Relaxed structures: B3As2Sb

In B3As2Sb, every Sb atom was replaced by N or Bi. Each began in the structure of B3As2Sb, and the atoms and the lattice relaxed within its symmetry.

B3As2Sb (P3m1), relaxed in optB86b-vdW (VASP):
{"group": "P3m1", "cell": {"a": 3.515, "c": 8.619}, "sites": [["As", "1b", "1/3", "2/3", 0.0052], ["As", "1c", "2/3", "1/3", 0.3251], ["B", "1a", 0, 0, 0.4026], ["B", "1b", "1/3", "2/3", 0.7658], ["B", "1c", "2/3", "1/3", 0.0832], ["Sb", "1a", 0, 0, 0.6682]]}

B3As2N (P3m1), unstable to distortion according to a learned potential, relaxed in optB86b-vdW (VASP):
{"group": "P3m1", "cell": {"a": 3.186, "c": 7.738}, "sites": [["As", "1b", "1/3", "2/3", 0.9865], ["As", "1c", "2/3", "1/3", 0.3498], ["B", "1a", 0, 0, 0.4536], ["B", "1b", "1/3", "2/3", 0.7206], ["B", "1c", "2/3", "1/3", 0.0838], ["N", "1a", 0, 0, 0.6558]]}

B3As2N (P3m1), unstable to distortion according to a learned potential, relaxed in r2SCAN (VASP):
{"group": "P3m1", "cell": {"a": 3.175, "c": 7.702}, "sites": [["As", "1b", "1/3", "2/3", 0.9871], ["As", "1c", "2/3", "1/3", 0.3496], ["B", "1a", 0, 0, 0.4525], ["B", "1b", "1/3", "2/3", 0.7215], ["B", "1c", "2/3", "1/3", 0.0835], ["N", "1a", 0, 0, 0.6558]]}

B3As2Bi (P3m1), relaxed in optB86b-vdW (VASP):
{"group": "P3m1", "cell": {"a": 3.563, "c": 8.765}, "sites": [["As", "1b", "1/3", "2/3", 0.0074], ["As", "1c", "2/3", "1/3", 0.3216], ["B", "1a", 0, 0, 0.3955], ["B", "1b", "1/3", "2/3", 0.7739], ["B", "1c", "2/3", "1/3", 0.0834], ["Bi", "1a", 0, 0, 0.6681]]}

B3As2Bi (P3m1), relaxed in r2SCAN (VASP):
{"group": "P3m1", "cell": {"a": 3.557, "c": 8.756}, "sites": [["As", "1b", "1/3", "2/3", 0.0075], ["As", "1c", "2/3", "1/3", 0.3208], ["B", "1a", 0, 0, 0.3943], ["B", "1b", "1/3", "2/3", 0.7754], ["B", "1c", "2/3", "1/3", 0.0835], ["Bi", "1a", 0, 0, 0.6685]]}

B3As2Bi (P3m1), held on the lattice of B3As2Sb, relaxed in PBEsol (Quantum ESPRESSO):
{"group": "P3m1", "cell": {"a": 3.485, "c": 8.547}, "sites": [["As", "1b", "1/3", "2/3", 0.0084], ["As", "1c", "2/3", "1/3", 0.3219], ["B", "1a", 0, 0, 0.3948], ["B", "1b", "1/3", "2/3", 0.7746], ["B", "1c", "2/3", "1/3", 0.0832], ["Bi", "1a", 0, 0, 0.667]]}

B3As2Bi (P3m1), held on the lattice of B3As2Sb, relaxed in optB86b-vdW (VASP):
{"group": "P3m1", "cell": {"a": 3.515, "c": 8.62}, "sites": [["As", "1b", "1/3", "2/3", 0.008], ["As", "1c", "2/3", "1/3", 0.322], ["B", "1a", 0, 0, 0.3954], ["B", "1b", "1/3", "2/3", 0.7739], ["B", "1c", "2/3", "1/3", 0.0832], ["Bi", "1a", 0, 0, 0.6674]]}

B3As2Bi (P3m1), held on the lattice of B3As2Sb, relaxed in r2SCAN (VASP):
{"group": "P3m1", "cell": {"a": 3.502, "c": 8.586}, "sites": [["As", "1b", "1/3", "2/3", 0.0082], ["As", "1c", "2/3", "1/3", 0.3213], ["B", "1a", 0, 0, 0.3941], ["B", "1b", "1/3", "2/3", 0.7754], ["B", "1c", "2/3", "1/3", 0.0833], ["Bi", "1a", 0, 0, 0.6676]]}
